Computed properties of Ba3SrAu2O (Immm)

This crystal was built from Ba4Au2O (I4/mmm) by replacing 25% of the Ba by Sr in an ordered pattern.

Method
The geometry is from r2SCAN (VASP, 520 eV cutoff) under symmetry constraints. Values from PBEsol (VASP) and the machine-learned potential MACE-MPA-0 follow a separate relaxation.

Computing times, on virtual CPUs of a shared Intel Xeon server
Method | k-points | One run
r2SCAN (VASP) | 7×7×7 | not given
r2SCAN (GPAW) | 7×7×7 | 21 min on 8 CPUs
PBEsol (VASP) | 7×7×7 | not given
TM (VASP) | 7×7×7 | not given
MACE-MPA-0 | n/a | under 1 s on 1 CPU
One run is the wall time to compute the 7-atom cell from scratch, at fixed geometry with those k-points, plus any analysis of its bands, orbitals and charges, which differs between methods.

The density of states is a broadened average over interpolated bands, and can be 20% or more from the value at the Fermi level itself.

Structure
The crystal is orthorhombic (Immm). Its primitive cell in fractional coordinates:
a, b, c = 4.992, 5.329, 9.195 Å; α, β, γ = 106.84°, 74.25°, 90°
O 0 0 0
Sr 0.5 0 0
Ba 0 0.5 0
Ba 0.1747 0.8253 0.6506
Ba 0.8253 0.1747 0.3494
Au 0.3699 0.6301 0.2603
Au 0.6301 0.3699 0.7397

Properties
Property | Method and value
Formation energy (eV/atom) | r2SCAN gives −1.259, PBEsol gives −1.143, MACE-MPA-0 gives −1.168
Volume per atom (Å³) | r2SCAN gives 32.07, PBEsol gives 30.67, MACE-MPA-0 gives 33.32
Bulk modulus (GPa) | MACE-MPA-0 gives 32
Density of states within 0.4 eV of E_F (states/eV per atom) | r2SCAN gives 0.72, PBEsol gives 0.72

It has no band gap in r2SCAN, and the states at the Fermi level are mainly Au p and Ba d.

Stability
At 0 K, MACE-MPA-0 finds no imaginary vibration in a supercell of 28 atoms.